Relaxed structures: Cu3Sn

Biaxial strain was applied to Cu3Sn in the (001) plane. Positive strain is tensile. The atoms and the rest of the lattice relaxed, so that the only stress is the imposed one.

Cu3Sn (Pmmn), relaxed in r2SCAN+rVV10 (VASP):
{"group": "Pmmn", "origin": 2, "cell": {"a": 4.273, "b": 5.463, "c": 4.767}, "sites": [["Cu", "2b", 0.25, 0.75, 0.3006], ["Cu", "4e", 0.25, 0.0035, 0.8453], ["Sn", "2a", 0.25, 0.25, 0.342]]}

Cu3Sn (Pmmn), relaxed in LDA (SIESTA):
{"group": "Pmmn", "origin": 2, "cell": {"a": 4.185, "b": 5.376, "c": 4.789}, "sites": [["Cu", "2b", 0.25, 0.75, 0.2872], ["Cu", "4e", 0.25, 0.0053, 0.8494], ["Sn", "2a", 0.25, 0.25, 0.3497]]}

Cu3Sn (Pmmn), -2.4% biaxial strain in the (001) plane, relaxed in PBEsol (VASP):
{"group": "Pmmn", "origin": 2, "cell": {"a": 4.161, "b": 5.313, "c": 4.942}, "sites": [["Cu", "2b", 0.25, 0.75, 0.2906], ["Cu", "4e", 0.25, 0.0034, 0.8504], ["Sn", "2a", 0.25, 0.25, 0.353]]}

Cu3Sn (Pmmn), -2.4% biaxial strain in the (001) plane, relaxed in r2SCAN+rVV10 (VASP):
{"group": "Pmmn", "origin": 2, "cell": {"a": 4.171, "b": 5.33, "c": 4.931}, "sites": [["Cu", "2b", 0.25, 0.75, 0.2919], ["Cu", "4e", 0.25, 0.0032, 0.85], ["Sn", "2a", 0.25, 0.25, 0.3509]]}

Cu3Sn (Pmmn), -2.4% biaxial strain in the (001) plane, relaxed in LDA (SIESTA):
{"group": "Pmmn", "origin": 2, "cell": {"a": 4.084, "b": 5.248, "c": 4.953}, "sites": [["Cu", "2b", 0.25, 0.75, 0.2811], ["Cu", "4e", 0.25, 0.0047, 0.854], ["Sn", "2a", 0.25, 0.25, 0.3583]]}

Cu3Sn (Pmmn), -1.2% biaxial strain in the (001) plane, relaxed in PBEsol (VASP):
{"group": "Pmmn", "origin": 2, "cell": {"a": 4.213, "b": 5.378, "c": 4.856}, "sites": [["Cu", "2b", 0.25, 0.75, 0.2945], ["Cu", "4e", 0.25, 0.0036, 0.8479], ["Sn", "2a", 0.25, 0.25, 0.3483]]}

Cu3Sn (Pmmn), -1.2% biaxial strain in the (001) plane, relaxed in r2SCAN+rVV10 (VASP):
{"group": "Pmmn", "origin": 2, "cell": {"a": 4.222, "b": 5.396, "c": 4.846}, "sites": [["Cu", "2b", 0.25, 0.75, 0.2955], ["Cu", "4e", 0.25, 0.0042, 0.8474], ["Sn", "2a", 0.25, 0.25, 0.3462]]}

Cu3Sn (Pmmn), -1.2% biaxial strain in the (001) plane, relaxed in LDA (SIESTA):
{"group": "Pmmn", "origin": 2, "cell": {"a": 4.134, "b": 5.312, "c": 4.869}, "sites": [["Cu", "2b", 0.25, 0.75, 0.2839], ["Cu", "4e", 0.25, 0.0055, 0.8517], ["Sn", "2a", 0.25, 0.25, 0.3539]]}

Cu3Sn (Pmmn), +1.2% biaxial strain in the (001) plane, relaxed in r2SCAN+rVV10 (VASP):
{"group": "Pmmn", "origin": 2, "cell": {"a": 4.325, "b": 5.527, "c": 4.69}, "sites": [["Cu", "2b", 0.25, 0.75, 0.3028], ["Cu", "4e", 0.25, 0.0017, 0.8415], ["Sn", "2a", 0.25, 0.25, 0.338]]}

Cu3Sn (Pmmn), +1.2% biaxial strain in the (001) plane, relaxed in LDA (SIESTA):
{"group": "Pmmn", "origin": 2, "cell": {"a": 4.235, "b": 5.441, "c": 4.708}, "sites": [["Cu", "2b", 0.25, 0.75, 0.2907], ["Cu", "4e", 0.25, 0.0047, 0.8467], ["Sn", "2a", 0.25, 0.25, 0.3454]]}

Cu3Sn (Pmmn), +2.4% biaxial strain in the (001) plane, relaxed in PBE (GPAW):
{"group": "Pmmn", "origin": 2, "cell": {"a": 4.443, "b": 5.678, "c": 4.72}, "sites": [["Cu", "2b", 0.25, 0.75, 0.3068], ["Cu", "4e", 0.25, 0.0002, 0.8405], ["Sn", "2a", 0.25, 0.25, 0.3359]]}

Cu3Sn (Pmmn), +2.4% biaxial strain in the (001) plane, relaxed in r2SCAN+rVV10 (VASP):
{"group": "Pmmn", "origin": 2, "cell": {"a": 4.376, "b": 5.592, "c": 4.619}, "sites": [["Cu", "2b", 0.25, 0.75, 0.3078], ["Cu", "4e", 0.25, 0.5002, 0.8394], ["Sn", "2a", 0.25, 0.25, 0.3342]]}

Cu3Sn (Pmmn), +2.4% biaxial strain in the (001) plane, relaxed in LDA (SIESTA):
{"group": "Pmmn", "origin": 2, "cell": {"a": 4.285, "b": 5.506, "c": 4.626}, "sites": [["Cu", "2b", 0.25, 0.75, 0.2951], ["Cu", "4e", 0.25, 0.0027, 0.8438], ["Sn", "2a", 0.25, 0.25, 0.3412]]}

Cu3Sn (Pmmn), +2.4% biaxial strain in the (001) plane, other dimensions held, relaxed in PBEsol (VASP):
{"group": "Pmmn", "origin": 2, "cell": {"a": 4.366, "b": 5.574, "c": 4.776}, "sites": [["Cu", "2b", 0.25, 0.75, 0.2985], ["Cu", "4e", 0.25, 0.003, 0.8447], ["Sn", "2a", 0.25, 0.25, 0.3416]]}

Cu3Sn (Pmmn), +2.4% biaxial strain in the (001) plane, other dimensions held, relaxed in r2SCAN+rVV10 (VASP):
{"group": "Pmmn", "origin": 2, "cell": {"a": 4.376, "b": 5.592, "c": 4.768}, "sites": [["Cu", "2b", 0.25, 0.75, 0.3019], ["Cu", "4e", 0.25, 0.0018, 0.8447], ["Sn", "2a", 0.25, 0.25, 0.3395]]}

Cu3Sn (Pmmn), +2.4% biaxial strain in the (001) plane, other dimensions held, relaxed in LDA (SIESTA):
{"group": "Pmmn", "origin": 2, "cell": {"a": 4.285, "b": 5.506, "c": 4.788}, "sites": [["Cu", "2b", 0.25, 0.75, 0.2849], ["Cu", "4e", 0.25, 0.0061, 0.8487], ["Sn", "2a", 0.25, 0.25, 0.3476]]}
